Relaxed structures: ZnZr2

Films of ZnZr2 with (101) faces were cut to different thicknesses. Each has the bulk's composition, and bare surfaces. The in-plane lattice was held at the bulk's, and all atoms relaxed.

ZnZr2 (I4/mmm), relaxed in PBE (VASP):
{"group": "I4/mmm", "cell": {"a": 3.297, "c": 11.336}, "sites": [["Zn", "2a", 0, 0, 0], ["Zr", "4e", 0, 0, 0.3433]]}

The (101) surface of ZnZr2 (I4/mmm), 6.3 Å film, relaxed in PBE (VASP):
6
Lattice="6.1288 0.0026 0 -0.8883 3.1754 0 0 0 18.3326" pbc="T T F"
Zr 4.326 1.21 6.775
Zn 1.106 0.309 7.214
Zr 2.442 2.395 8.79
Zr 5.468 1.53 9.543
Zn 1.563 0.437 11.119
Zr 3.584 2.714 11.557

The (101) surface of ZnZr2 (I4/mmm), 9.5 Å film, relaxed in PBE (VASP):
9
Lattice="6.1288 0.0026 0 -0.8883 3.1754 0 0 0 21.4941" pbc="T T F"
Zr 4.39 1.228 6.759
Zn 1.049 0.293 7.303
Zr 2.437 2.394 8.688
Zr 5.356 1.498 9.616
Zn 1.78 0.498 10.747
Zr 3.443 2.675 11.878
Zr 0.234 1.777 12.806
Zn 2.51 0.702 14.191
Zr 4.409 2.946 14.735

The (101) surface of ZnZr2 (I4/mmm), 12.6 Å film, relaxed in PBE (VASP):
12
Lattice="6.1288 0.0026 0 -0.8883 3.1754 0 0 0 24.6557" pbc="T T F"
Zr 4.385 1.227 6.758
Zn 1.102 0.308 7.238
Zr 2.449 2.397 8.73
Zr 5.436 1.521 9.562
Zn 1.728 0.483 10.914
Zr 3.484 2.686 11.734
Zr 0.077 1.734 12.922
Zn 2.721 0.761 13.741
Zr 4.253 2.902 15.093
Zr 1.112 2.023 15.926
Zn 3.347 0.936 17.418
Zr 0.064 0.018 17.898

The (101) surface of ZnZr2 (I4/mmm), 15.8 Å film, relaxed in PBE (VASP):
15
Lattice="6.1288 0.0026 0 -0.8883 3.1754 0 0 0 27.8172" pbc="T T F"
Zr 4.385 1.227 6.76
Zn 1.076 0.301 7.258
Zr 2.44 2.394 8.705
Zr 5.397 1.51 9.593
Zn 1.762 0.493 10.831
Zr 3.458 2.679 11.808
Zr 0.145 1.753 12.848
Zn 2.669 0.747 13.909
Zr 4.305 2.916 14.97
Zr 0.992 1.989 16.009
Zn 3.577 1.001 16.986
Zr 5.182 3.162 18.224
Zr 2.011 2.274 19.112
Zn 4.263 1.192 20.559
Zr 0.954 0.267 21.058
